Relaxed structures: Sc3SnO

In Sc3SnO, one O atom in 8 was replaced by H or C. All runs used one cell of 40 atoms, in which the atoms and the lattice relaxed.

Sc3SnO (Pm-3m), relaxed in r2SCAN+D3(BJ)-ATM (our DFT code):
{"group": "Pm-3m", "cell": {"a": 4.417}, "sites": [["O", "1b", 0.5, 0.5, 0.5], ["Sc", "3c", 0, 0.5, 0.5], ["Sn", "1a", 0, 0, 0]]}

Sc3SnO (Pm-3m), relaxed in HSE03 (our DFT code):
{"group": "Pm-3m", "cell": {"a": 4.432}, "sites": [["O", "1b", 0.5, 0.5, 0.5], ["Sc", "3c", 0, 0.5, 0.5], ["Sn", "1a", 0, 0, 0]]}

H substituting for O in Sc3SnO (Pm-3m), 1 in 8, relaxed in r2SCAN (our DFT code):
{"group": "Pm-3m", "cell": {"a": 8.875}, "sites": [["H", "1a", 0, 0, 0], ["O", "1b", 0.5, 0.5, 0.5], ["O", "3c", 0, 0.5, 0.5], ["O", "3d", 0, 0, 0.5], ["Sc", "6e", 0, 0, 0.2484], ["Sc", "6f", 0.2493, 0.5, 0.5], ["Sc", "12h", 0, 0.2497, 0.5], ["Sn", "8g", 0.249, 0.249, 0.249]]}

H substituting for O in Sc3SnO (Pm-3m), 1 in 8, relaxed in PBEsol (our DFT code):
{"group": "Pm-3m", "cell": {"a": 8.792}, "sites": [["H", "1a", 0, 0, 0], ["O", "1b", 0.5, 0.5, 0.5], ["O", "3c", 0, 0.5, 0.5], ["O", "3d", 0, 0, 0.5], ["Sc", "6e", 0, 0, 0.2491], ["Sc", "6f", 0.2492, 0.5, 0.5], ["Sc", "12h", 0, 0.2499, 0.5], ["Sn", "8g", 0.2491, 0.2491, 0.2491]]}

H substituting for O in Sc3SnO (Pm-3m), 1 in 8, relaxed in r2SCAN+D3(BJ)-ATM (our DFT code):
{"group": "Pm-3m", "cell": {"a": 8.841}, "sites": [["H", "1a", 0, 0, 0], ["O", "1b", 0.5, 0.5, 0.5], ["O", "3c", 0, 0.5, 0.5], ["O", "3d", 0, 0, 0.5], ["Sc", "6e", 0, 0, 0.2484], ["Sc", "6f", 0.2493, 0.5, 0.5], ["Sc", "12h", 0, 0.2497, 0.5], ["Sn", "8g", 0.249, 0.249, 0.249]]}

H substituting for O in Sc3SnO (Pm-3m), 1 in 8, relaxed in HSE03 (our DFT code):
{"group": "Pm-3m", "cell": {"a": 8.872}, "sites": [["H", "1a", 0, 0, 0], ["O", "1b", 0.5, 0.5, 0.5], ["O", "3c", 0, 0.5, 0.5], ["O", "3d", 0, 0, 0.5], ["Sc", "6e", 0, 0, 0.2479], ["Sc", "6f", 0.2491, 0.5, 0.5], ["Sc", "12h", 0, 0.2496, 0.5], ["Sn", "8g", 0.2493, 0.2493, 0.2493]]}

H substituting for O in Sc3SnO (Pm-3m), 1 in 8, relaxed in HSE06 (our DFT code):
{"group": "Pm-3m", "cell": {"a": 8.865}, "sites": [["H", "1a", 0, 0, 0], ["O", "1b", 0.5, 0.5, 0.5], ["O", "3c", 0, 0.5, 0.5], ["O", "3d", 0, 0, 0.5], ["Sc", "6e", 0, 0, 0.2476], ["Sc", "6f", 0.2488, 0.5, 0.5], ["Sc", "12h", 0, 0.2496, 0.5], ["Sn", "8g", 0.2492, 0.2492, 0.2492]]}

H substituting for O in Sc3SnO (Pm-3m), 1 in 8, relaxed in LDA (CP2K):
{"group": "Pm-3m", "cell": {"a": 8.69}, "sites": [["H", "1a", 0, 0, 0], ["O", "1b", 0.5, 0.5, 0.5], ["O", "3c", 0, 0.5, 0.5], ["O", "3d", 0, 0, 0.5], ["Sc", "6e", 0, 0, 0.2495], ["Sc", "6f", 0.2492, 0.5, 0.5], ["Sc", "12h", 0, 0.2499, 0.5], ["Sn", "8g", 0.2491, 0.2491, 0.2491]]}

C substituting for O in Sc3SnO (Pm-3m), 1 in 8, relaxed in r2SCAN (our DFT code):
{"group": "Pm-3m", "cell": {"a": 8.887}, "sites": [["C", "1a", 0, 0, 0], ["O", "1b", 0.5, 0.5, 0.5], ["O", "3c", 0, 0.5, 0.5], ["O", "3d", 0, 0, 0.5], ["Sc", "6e", 0, 0, 0.2499], ["Sc", "6f", 0.2506, 0.5, 0.5], ["Sc", "12h", 0, 0.2507, 0.5], ["Sn", "8g", 0.2507, 0.2507, 0.2507]]}

C substituting for O in Sc3SnO (Pm-3m), 1 in 8, relaxed in PBEsol (our DFT code):
{"group": "Pm-3m", "cell": {"a": 8.805}, "sites": [["C", "1a", 0, 0, 0], ["O", "1b", 0.5, 0.5, 0.5], ["O", "3c", 0, 0.5, 0.5], ["O", "3d", 0, 0, 0.5], ["Sc", "6e", 0, 0, 0.2504], ["Sc", "6f", 0.2506, 0.5, 0.5], ["Sc", "12h", 0, 0.2507, 0.5], ["Sn", "8g", 0.2505, 0.2505, 0.2505]]}

C substituting for O in Sc3SnO (Pm-3m), 1 in 8, relaxed in r2SCAN+D3(BJ)-ATM (our DFT code):
{"group": "Pm-3m", "cell": {"a": 8.854}, "sites": [["C", "1a", 0, 0, 0], ["O", "1b", 0.5, 0.5, 0.5], ["O", "3c", 0, 0.5, 0.5], ["O", "3d", 0, 0, 0.5], ["Sc", "6e", 0, 0, 0.25], ["Sc", "6f", 0.2506, 0.5, 0.5], ["Sc", "12h", 0, 0.2507, 0.5], ["Sn", "8g", 0.2507, 0.2507, 0.2507]]}

C substituting for O in Sc3SnO (Pm-3m), 1 in 8, relaxed in HSE03 (our DFT code):
{"group": "Pm-3m", "cell": {"a": 8.882}, "sites": [["C", "1a", 0, 0, 0], ["O", "1b", 0.5, 0.5, 0.5], ["O", "3c", 0, 0.5, 0.5], ["O", "3d", 0, 0, 0.5], ["Sc", "6e", 0, 0, 0.2499], ["Sc", "6f", 0.2508, 0.5, 0.5], ["Sc", "12h", 0, 0.2509, 0.5], ["Sn", "8g", 0.2508, 0.2508, 0.2508]]}

C substituting for O in Sc3SnO (Pm-3m), 1 in 8, relaxed in HSE06 (our DFT code):
{"group": "Pm-3m", "cell": {"a": 8.874}, "sites": [["C", "1a", 0, 0, 0], ["O", "1b", 0.5, 0.5, 0.5], ["O", "3c", 0, 0.5, 0.5], ["O", "3d", 0, 0, 0.5], ["Sc", "6e", 0, 0, 0.2498], ["Sc", "6f", 0.2508, 0.5, 0.5], ["Sc", "12h", 0, 0.2509, 0.5], ["Sn", "8g", 0.2508, 0.2508, 0.2508]]}

C substituting for O in Sc3SnO (Pm-3m), 1 in 8, relaxed in LDA (CP2K):
{"group": "Pm-3m", "cell": {"a": 8.704}, "sites": [["C", "1a", 0, 0, 0], ["O", "1b", 0.5, 0.5, 0.5], ["O", "3c", 0, 0.5, 0.5], ["O", "3d", 0, 0, 0.5], ["Sc", "6e", 0, 0, 0.2507], ["Sc", "6f", 0.2505, 0.5, 0.5], ["Sc", "12h", 0, 0.2506, 0.5], ["Sn", "8g", 0.2505, 0.2505, 0.2505]]}
